Relaxed structures: LaSi

Films of LaSi with (010) faces were cut to different thicknesses. Each has the bulk's composition, and bare surfaces. The in-plane lattice was held at the bulk's, and all atoms relaxed.

LaSi (Pnma), relaxed in PBE (VASP):
{"group": "Pnma", "cell": {"a": 8.454, "b": 4.009, "c": 6.054}, "sites": [["La", "4c", 0.1801, 0.25, 0.1139], ["Si", "4c", 0.0331, 0.25, 0.6168]]}

The (010) surface of LaSi (Pnma), 4.0 Å film, relaxed in PBE (VASP):
8
Lattice="6.0538 0 0 0 8.4545 0 0 0 15.0042" pbc="T T F"
La 0.542 1.591 6.435
La 2.485 5.819 6.435
Si 3.887 0.275 6.729
Si 5.194 4.502 6.729
Si 0.86 3.953 8.276
Si 2.167 8.18 8.276
La 3.569 2.636 8.569
La 5.512 6.863 8.569

The (010) surface of LaSi (Pnma), 6.0 Å film, relaxed in PBE (VASP):
12
Lattice="6.0538 0 0 0 8.4545 0 0 0 17.0085" pbc="T T F"
Si 3.469 0.255 6.499
La 0.549 1.53 6.456
Si 5.611 4.482 6.499
La 2.478 5.758 6.456
La 3.778 2.725 8.504
Si 0.784 3.961 8.504
La 5.303 6.952 8.504
Si 2.243 8.189 8.504
Si 3.469 0.255 10.509
Si 5.611 4.482 10.509
La 0.549 1.53 10.552
La 2.478 5.758 10.552

The (010) surface of LaSi (Pnma), 8.0 Å film, relaxed in PBE (VASP):
16
Lattice="6.0538 0 0 0 8.4545 0 0 0 19.0127" pbc="T T F"
La 0.6 1.57 6.412
La 2.427 5.797 6.412
Si 3.561 0.261 6.51
Si 5.519 4.488 6.51
La 3.731 2.719 8.479
Si 0.749 3.952 8.451
La 5.35 6.946 8.479
Si 2.278 8.179 8.451
La 0.704 1.508 10.533
La 2.323 5.735 10.533
Si 3.776 0.275 10.562
Si 5.305 4.502 10.562
Si 0.534 3.967 12.502
Si 2.493 8.194 12.502
La 3.627 2.657 12.601
La 5.454 6.884 12.601

The (010) surface of LaSi (Pnma), 10.0 Å film, relaxed in PBE (VASP):
20
Lattice="6.0538 0 0 0 8.4545 0 0 0 21.017" pbc="T T F"
La 0.577 1.544 6.433
La 2.45 5.771 6.433
Si 3.507 0.254 6.495
Si 5.573 4.482 6.495
La 3.748 2.71 8.46
Si 0.756 3.951 8.479
La 5.333 6.937 8.46
Si 2.271 8.179 8.479
Si 3.703 0.275 10.508
La 0.671 1.515 10.508
Si 5.378 4.503 10.508
La 2.356 5.743 10.508
Si 0.756 3.951 12.538
Si 2.271 8.179 12.538
La 3.748 2.71 12.557
La 5.333 6.937 12.557
Si 3.507 0.254 14.522
Si 5.573 4.482 14.522
La 0.577 1.544 14.584
La 2.45 5.771 14.584
